Relaxed structures: LiLa2CuO2S2

In LiLa2CuO2S2, every S atom was replaced by Se or Te. Each began in the structure of LiLa2CuO2S2, and the atoms and the lattice relaxed within its symmetry.

LiLa2CuO2S2 (P-4m2), relaxed in rMS-RPBEl (VASP):
{"group": "P-4m2", "cell": {"a": 4.014, "c": 8.605}, "sites": [["Cu", "1b", 0.5, 0.5, 0], ["La", "2g", 0, 0.5, 0.3545], ["Li", "1a", 0, 0, 0], ["O", "1c", 0.5, 0.5, 0.5], ["O", "1d", 0, 0, 0.5], ["S", "2g", 0, 0.5, 0.8429]]}

LiLa2CuO2S2 (P-4m2), relaxed in PBEsol+D3(BJ) (SIESTA):
{"group": "P-4m2", "cell": {"a": 3.936, "c": 8.255}, "sites": [["Cu", "1b", 0.5, 0.5, 0], ["La", "2g", 0, 0.5, 0.3476], ["Li", "1a", 0, 0, 0], ["O", "1c", 0.5, 0.5, 0.5], ["O", "1d", 0, 0, 0.5], ["S", "2g", 0, 0.5, 0.8391]]}

LiLa2CuO2Se2 (P-4m2), relaxed in PBEsol (our DFT code):
{"group": "P-4m2", "cell": {"a": 4.035, "c": 8.72}, "sites": [["Cu", "1b", 0.5, 0.5, 0], ["La", "2g", 0, 0.5, 0.36], ["Li", "1a", 0, 0, 0], ["O", "1c", 0.5, 0.5, 0.5], ["O", "1d", 0, 0, 0.5], ["Se", "2g", 0, 0.5, 0.8329]]}

LiLa2CuO2Se2 (P-4m2), relaxed in rMS-RPBEl (VASP):
{"group": "P-4m2", "cell": {"a": 4.088, "c": 8.927}, "sites": [["Cu", "1b", 0.5, 0.5, 0], ["La", "2g", 0, 0.5, 0.3631], ["Li", "1a", 0, 0, 0], ["O", "1c", 0.5, 0.5, 0.5], ["O", "1d", 0, 0, 0.5], ["Se", "2g", 0, 0.5, 0.8345]]}

LiLa2CuO2Se2 (P-4m2), relaxed in PBEsol+D3(BJ) (SIESTA):
{"group": "P-4m2", "cell": {"a": 4.019, "c": 8.549}, "sites": [["Cu", "1b", 0.5, 0.5, 0], ["La", "2g", 0, 0.5, 0.3568], ["Li", "1a", 0, 0, 0], ["O", "1c", 0.5, 0.5, 0.5], ["O", "1d", 0, 0, 0.5], ["Se", "2g", 0, 0.5, 0.8286]]}

LiLa2CuO2Te2 (P-4m2), relaxed in PBEsol (our DFT code):
{"group": "P-4m2", "cell": {"a": 4.16, "c": 9.272}, "sites": [["Cu", "1b", 0.5, 0.5, 0], ["La", "2g", 0, 0.5, 0.3745], ["Li", "1a", 0, 0, 0], ["O", "1c", 0.5, 0.5, 0.5], ["O", "1d", 0, 0, 0.5], ["Te", "2g", 0, 0.5, 0.8236]]}

LiLa2CuO2Te2 (P-4m2), relaxed in r2SCAN+D4 (our DFT code):
{"group": "P-4m2", "cell": {"a": 4.195, "c": 9.388}, "sites": [["Cu", "1b", 0.5, 0.5, 0], ["La", "2g", 0, 0.5, 0.3757], ["Li", "1a", 0, 0, 0], ["O", "1c", 0.5, 0.5, 0.5], ["O", "1d", 0, 0, 0.5], ["Te", "2g", 0, 0.5, 0.8253]]}

LiLa2CuO2Te2 (P-4m2), relaxed in rMS-RPBEl (VASP):
{"group": "P-4m2", "cell": {"a": 4.214, "c": 9.485}, "sites": [["Cu", "1b", 0.5, 0.5, 0], ["La", "2g", 0, 0.5, 0.377], ["Li", "1a", 0, 0, 0], ["O", "1c", 0.5, 0.5, 0.5], ["O", "1d", 0, 0, 0.5], ["Te", "2g", 0, 0.5, 0.8259]]}

LiLa2CuO2Se2 (P-4m2), held on the lattice of LiLa2CuO2S2, relaxed in r2SCAN (our DFT code):
{"group": "P-4m2", "cell": {"a": 3.999, "c": 8.56}, "sites": [["Cu", "1b", 0.5, 0.5, 0], ["La", "2g", 0, 0.5, 0.3561], ["Li", "1a", 0, 0, 0], ["O", "1c", 0.5, 0.5, 0.5], ["O", "1d", 0, 0, 0.5], ["Se", "2g", 0, 0.5, 0.8336]]}

LiLa2CuO2Se2 (P-4m2), held on the lattice of LiLa2CuO2S2, relaxed in PBEsol (our DFT code):
{"group": "P-4m2", "cell": {"a": 3.956, "c": 8.423}, "sites": [["Cu", "1b", 0.5, 0.5, 0], ["La", "2g", 0, 0.5, 0.3542], ["Li", "1a", 0, 0, 0], ["O", "1c", 0.5, 0.5, 0.5], ["O", "1d", 0, 0, 0.5], ["Se", "2g", 0, 0.5, 0.8315]]}

LiLa2CuO2Se2 (P-4m2), held on the lattice of LiLa2CuO2S2, relaxed in rMS-RPBEl (VASP):
{"group": "P-4m2", "cell": {"a": 4.014, "c": 8.606}, "sites": [["Cu", "1b", 0.5, 0.5, 0], ["La", "2g", 0, 0.5, 0.3573], ["Li", "1a", 0, 0, 0], ["O", "1c", 0.5, 0.5, 0.5], ["O", "1d", 0, 0, 0.5], ["Se", "2g", 0, 0.5, 0.8332]]}
